Crystal record: GdTa2O6 (C2/m)

GdTa2O6 was derived from GdV2O6 (C2/m) by replacing V by Ta.

Structure relaxed by PBEsol in the program VASP. Also run on that structure: r2SCAN (VASP) and TASK (VASP). Relaxed separately: the machine-learned potential SevenNet-0.

Computing times, on virtual CPUs of a shared Intel Xeon server
Method | k-points | One run
PBEsol (VASP) | 9×9×5 | 7.5 min on 16 CPUs
r2SCAN (VASP) | 9×9×5 | 31 min on 8 CPUs
TASK (VASP) | 9×9×5 | 65 min on 8 CPUs
HSE06 (VASP) | 5×5×3 | 63 min on 16 CPUs
SevenNet-0 | n/a | under 1 s on 1 CPU
One run is the wall time to compute the 9-atom cell from scratch, at fixed geometry with those k-points, plus any analysis of its bands, orbitals and charges, which differs between methods.

A machine-learned potential finds that this structure, once disturbed, distorts and gains at least 19 meV per atom. PBEsol: Without U the 4f levels lie too near the Fermi level. r2SCAN: Without U the 4f levels lie too near the Fermi level. TASK: Without U the 4f levels lie too near the Fermi level. TASK is a meta-GGA for band gaps, whose exchange depends strongly on the kinetic energy density, with LDA correlation. The density of states is a broadened average over interpolated bands, and can be 20% or more from the value at the Fermi level itself. The spins were started parallel, and another order may lie lower. A review of the runs doubts the spin moment per atom from PBEsol (VASP) and HSE06 (VASP), as a missing or small moment may come from starting with too little spin, or none. A review of the runs doubts the spin moment per atom and density of states from r2SCAN (VASP), as the run may have ended in a false, metastable or unconverged electronic or spin state.

The crystal is monoclinic (C2/m). Its primitive cell in POSCAR format:
GdTa2O6
1.0
5.741 -1.8978 0.4279
5.741 1.8978 0.4279
-1.6618 0 7.1418
O Ta Gd
6 2 1
Direct
0.1381 0.1381 0.8099
0.8619 0.8619 0.1901
0.2287 0.2287 0.3988
0.7713 0.7713 0.6012
0.4086 0.4086 0.8486
0.5914 0.5914 0.1514
0.2637 0.2637 0.6897
0.7363 0.7363 0.3103
0 0 0

Property | Method and value
Formation energy (eV/atom) | PBEsol gives −2.901
Spin moment per atom (μB) | PBEsol gives 0.67, r2SCAN gives 0.80, TASK gives 0.89
Volume per atom (Å³) | PBEsol gives 17.59, SevenNet-0 gives 18.04
Bulk modulus (GPa) | SevenNet-0 gives 87
Density of states at E_F (states/eV per atom) | PBEsol gives 0.47, r2SCAN gives 0.58

It has no band gap in PBEsol, and the states at the Fermi level are mainly Ta d and Gd f.

At 0 K, SevenNet-0 finds it unstable, with imaginary vibration in a supercell of 72 atoms (down to 32i cm⁻¹).